Relaxed structures: CaGeS2O8

In CaGeS2O8, every S atom was replaced by Se or Te. Each began in the structure of CaGeS2O8, and the atoms and the lattice relaxed within its symmetry.

CaGeS2O8 (R-3m), unstable to distortion according to a learned potential, relaxed in r2SCAN (VASP):
{"group": "R-3m", "cell": {"a": 5.399, "c": 17.249}, "sites": [["Ca", "3a", 0, 0, 0], ["Ge", "3b", 0, 0, 0.5], ["O", "6c", 0, 0, 0.1413], ["O", "18h", 0.0365, 0.5183, 0.9232], ["S", "6c", 0, 0, 0.2261]]}

CaGeS2O8 (R-3m), unstable to distortion according to a learned potential, relaxed in PBEsol (VASP):
{"group": "R-3m", "cell": {"a": 5.433, "c": 17.071}, "sites": [["Ca", "3a", 0, 0, 0], ["Ge", "3b", 0, 0, 0.5], ["O", "6c", 0, 0, 0.1386], ["O", "18h", 0.0364, 0.5182, 0.9225], ["S", "6c", 0, 0, 0.2249]]}

CaGeS2O8 (R-3m), unstable to distortion according to a learned potential, relaxed in LDA (SIESTA):
{"group": "R-3m", "cell": {"a": 5.157, "c": 17.511}, "sites": [["Ca", "3a", 0, 0, 0], ["Ge", "3b", 0, 0, 0.5], ["O", "6c", 0, 0, 0.1452], ["O", "18h", 0.0202, 0.5101, 0.9278], ["S", "6c", 0, 0, 0.2299]]}

CaGeSe2O8 (R-3m), unstable to distortion according to a learned potential, relaxed in PBEsol (VASP):
{"group": "R-3m", "cell": {"a": 5.677, "c": 17.566}, "sites": [["Ca", "3a", 0, 0, 0], ["Ge", "3b", 0, 0, 0.5], ["O", "6c", 0, 0, 0.1293], ["O", "18h", 0.0137, 0.5069, 0.9226], ["Se", "6c", 0, 0, 0.2235]]}

CaGeSe2O8 (R-3m), unstable to distortion according to a learned potential, relaxed in LDA (SIESTA):
{"group": "R-3m", "cell": {"a": 5.461, "c": 17.75}, "sites": [["Ca", "3a", 0, 0, 0], ["Ge", "3b", 0, 0, 0.5], ["O", "6c", 0, 0, 0.1319], ["O", "18h", 0.0015, 0.5008, 0.0722], ["Se", "6c", 0, 0, 0.2268]]}

CaGeTe2O8 (R-3m), unstable to distortion according to a learned potential, relaxed in PBEsol (VASP):
{"group": "R-3m", "cell": {"a": 5.877, "c": 16.981}, "sites": [["Ca", "3a", 0, 0, 0], ["Ge", "3b", 0, 0, 0.5], ["O", "6c", 0, 0, 0.1225], ["O", "18h", 0.0463, 0.5232, 0.0902], ["Te", "6c", 0, 0, 0.2293]]}

CaGeSe2O8 (R-3m), held on the lattice of CaGeS2O8, relaxed in r2SCAN (VASP):
{"group": "R-3m", "cell": {"a": 5.398, "c": 17.251}, "sites": [["Ca", "3a", 0, 0, 0], ["Ge", "3b", 0, 0, 0.5], ["O", "6c", 0, 0, 0.1333], ["O", "18h", 0.0028, 0.5014, 0.9276], ["Se", "6c", 0, 0, 0.2282]]}

CaGeSe2O8 (R-3m), held on the lattice of CaGeS2O8, relaxed in PBEsol (VASP):
{"group": "R-3m", "cell": {"a": 5.434, "c": 17.07}, "sites": [["Ca", "3a", 0, 0, 0], ["Ge", "3b", 0, 0, 0.5], ["O", "6c", 0, 0, 0.1312], ["O", "18h", 0.002, 0.501, 0.9274], ["Se", "6c", 0, 0, 0.2276]]}
